Relaxed structures: Mg6LuSc

Shear strain was applied to Mg6LuSc between [11-20] and [0001]. The strain is the decrease of the right angle between them, in hundredths of a radian. Only the atoms relaxed in the strained cells.

Mg6LuSc (P-6m2), +1.8% shear strain between [11-20] and [0001], relaxed in PBEsol (GPAW):
{"group": "C2", "cell": {"a": 6.456, "b": 11.182, "c": 5.087, "beta": 91.03}, "sites": [["Lu", "2a", 0, 0.6667, 0], ["Mg", "2a", 0, 0.1673, 0], ["Mg", "2b", 0, 0.8349, 0.5], ["Mg", "4c", 0.2476, 0.0824, 0.4977], ["Mg", "4c", 0.2491, 0.4165, 0.0019], ["Sc", "2b", 0, 0.3333, 0.5]]}

Mg6LuSc (P-6m2), +3.6% shear strain between [11-20] and [0001], relaxed in PBEsol (GPAW):
{"group": "C2", "cell": {"a": 6.457, "b": 11.182, "c": 5.088, "beta": 92.06}, "sites": [["Lu", "2a", 0, 0.667, 0], ["Mg", "2a", 0, 0.1675, 0], ["Mg", "2b", 0, 0.8347, 0.5], ["Mg", "4c", 0.2478, 0.0821, 0.4953], ["Mg", "4c", 0.249, 0.4168, 0.0038], ["Sc", "2b", 0, 0.333, 0.5]]}

Mg6LuSc (P-6m2), +5.4% shear strain between [11-20] and [0001], relaxed in PBEsol (GPAW):
{"group": "C2", "cell": {"a": 6.458, "b": 11.182, "c": 5.089, "beta": 93.09}, "sites": [["Lu", "2a", 0, 0.6673, 0], ["Mg", "2a", 0, 0.1679, 0], ["Mg", "2b", 0, 0.8345, 0.5], ["Mg", "4c", 0.248, 0.0815, 0.493], ["Mg", "4c", 0.2487, 0.4173, 0.0057], ["Sc", "2b", 0, 0.3327, 0.5]]}
